Orthorhombic SrScPt2Ga4 from first principles

This crystal was modelled from SrMgPt2Ga4 (Amm2) by replacing Mg by Sc.

Method
Our DFT code relaxed the cell in r2SCAN, with our DFT code's soft PAW datasets, plane waves to 500 eV, Gaussian smearing of 0.1 eV. A copy was also relaxed with PBEsol (our DFT code).

Computing times, on virtual CPUs of a shared AMD EPYC server
Method | k-points | One run
r2SCAN (our DFT code) | 5×9×9 | 2 min on 1 CPU
PBEsol (our DFT code) | 5×9×9 | 62 s on 1 CPU
OFR2 (VASP) | 5×9×9 | not given
TPSS (VASP) | 5×9×9 | not given
HSE06 (our DFT code) | 4×7×7 | 87 s on 4 CPUs
One run is the wall time to compute the 8-atom cell from scratch, at fixed geometry with those k-points, plus any analysis of its bands, orbitals and charges, which differs between methods.

The resistivity is only the part that phonons cause in a perfect, ordered crystal, by the Boltzmann equation with harmonic phonons and no thermal expansion. In tests, half of 74 compounds measured 1.1 to 2 times r2SCAN's value, or 1.2 to 2.1 times PBEsol's, in part from their defects. A quarter measured more, carbides often several times as much, and a few about a third less than was computed. Spin-orbit coupling is left out, and can matter with Pt: in tests with Ta, W, Re, Ir and Pt, leaving it out put the resistivity 4 to 36% low. The mean over directions is the inverse of the mean conductivity, and is near a polycrystal's value.

Structure
data_SrScPt2Ga4
_symmetry_space_group_name_H-M 'Amm2'
_symmetry_Int_Tables_number 38
_cell_length_a 6.8
_cell_length_b 4.311
_cell_length_c 10.17
_cell_angle_alpha 90
_cell_angle_beta 90
_cell_angle_gamma 90
loop_
_atom_site_label
_atom_site_fract_x
_atom_site_fract_y
_atom_site_fract_z
Sc1 0.5 0 0.158
Ga1 0.2065 0 0.7096
Ga2 0.3113 0 0.4365
Sr1 0 0 0.9972
Pt1 0 0 0.2821
Pt2 0.5 0 0.8711

Properties
Formation energy (eV/atom): r2SCAN gives −0.808, PBEsol gives −0.764
Volume per atom (Å³): r2SCAN gives 18.63, PBEsol gives 18.21
Resistivity from phonons at 300 K (mean over directions), in μΩ cm: r2SCAN gives 44.2, PBEsol gives 42.2
Bulk modulus (GPa): PBEsol gives 94

It has no band gap in r2SCAN. It has none in HSE06 either.

Stability
At 0 K, r2SCAN finds no imaginary vibration in a supercell of 144 atoms.